Orthorhombic Hf2ZrTiSi8 from first principles

The starting structure is that of TiSi2 (Fddd), with 1/2 of the Ti replaced by Hf and 1/4 of the Ti replaced by Zr in one ordered arrangement.

r2SCAN: meta-GGA DFT (VASP), gave the structure
PBEsol: plane-wave DFT (VASP), relaxed for itself
MACE-MPA-0: machine-learned potential, relaxed for itself

Computing times, on virtual CPUs of a shared Intel Xeon server
Method | k-points | One run
r2SCAN (VASP) | 5×5×7 | not given
r2SCAN (GPAW) | 5×5×7 | 9.4 min on 8 CPUs
PBEsol (VASP) | 5×5×7 | not given
SCAN (VASP) | 5×5×7 | not given
MACE-MPA-0 | n/a | under 1 s on 1 CPU
One run is the wall time to compute the 12-atom cell from scratch, at fixed geometry with those k-points, plus any analysis of its bands, orbitals and charges, which differs between methods.

The density of states is a broadened average over interpolated bands, and can be 20% or more from the value at the Fermi level itself.

Property | Method and value
Formation energy (eV/atom) | r2SCAN gives −0.486, PBEsol gives −0.630, MACE-MPA-0 gives −0.491
Bulk modulus (GPa) | MACE-MPA-0 gives 143
Density of states within 0.4 eV of E_F (states/eV per atom) | r2SCAN gives 0.31, PBEsol gives 0.33

At 0 K, MACE-MPA-0 finds no imaginary vibration in a supercell of 24 atoms.

The crystal is orthorhombic (C222). Its primitive cell in extended XYZ format, in Å:
12
Lattice="4.2653 -4.4138 0 4.2653 4.4138 0 0 0 4.9877" pbc="T T T"
Si 5.559 0 2.494
Si 2.971 0 2.494
Si 3.472 2.154 1.221
Si 5.059 -2.154 1.221
Si 1.365 0 0
Si 7.165 0 0
Si 3.472 -2.154 3.766
Si 5.059 2.154 3.766
Ti 4.265 0 0
Zr 0 0 2.494
Hf 2.133 2.207 3.733
Hf 2.133 -2.207 1.255